Relaxed structures: BP

The crystal structure of BP was changed from P63/mmc to Fmm2, wurtzite or P-6m2. The composition was held, and the atoms and the lattice relaxed within each structure's symmetry.

BP (P63/mmc), relaxed in optB88-vdW (CP2K):
{"group": "P6_3/mmc", "cell": {"a": 3.213, "c": 7.271}, "sites": [["B", "2b", 0, 0, 0.25], ["P", "2d", "1/3", "2/3", 0.75]]}

BP (Fmm2), relaxed in optB88-vdW (CP2K):
{"group": "Fmm2", "cell": {"a": 3.216, "b": 7.46, "c": 5.557}, "sites": [["B", "4a", 0, 0, 0.9999], ["P", "4a", 0, 0, 0.3334]]}

BP (P63mc), relaxed in optB88-vdW (CP2K):
{"group": "P6_3mc", "cell": {"a": 3.204, "c": 5.32}, "sites": [["B", "2b", "1/3", "2/3", 0.4996], ["P", "2b", "1/3", "2/3", 0.1254]]}

BP (P-6m2), relaxed in LDA (GPAW):
{"group": "P-6m2", "cell": {"a": 3.182, "c": 7.069}, "sites": [["B", "1a", 0, 0, 0], ["B", "1d", "1/3", "2/3", 0.5], ["P", "1c", "1/3", "2/3", 0], ["P", "1f", "2/3", "1/3", 0.5]]}

BP (P-6m2), relaxed in optB88-vdW (CP2K):
{"group": "P-6m2", "cell": {"a": 3.212, "c": 7.311}, "sites": [["B", "1a", 0, 0, 0], ["B", "1d", "1/3", "2/3", 0.5], ["P", "1c", "1/3", "2/3", 0], ["P", "1f", "2/3", "1/3", 0.5]]}
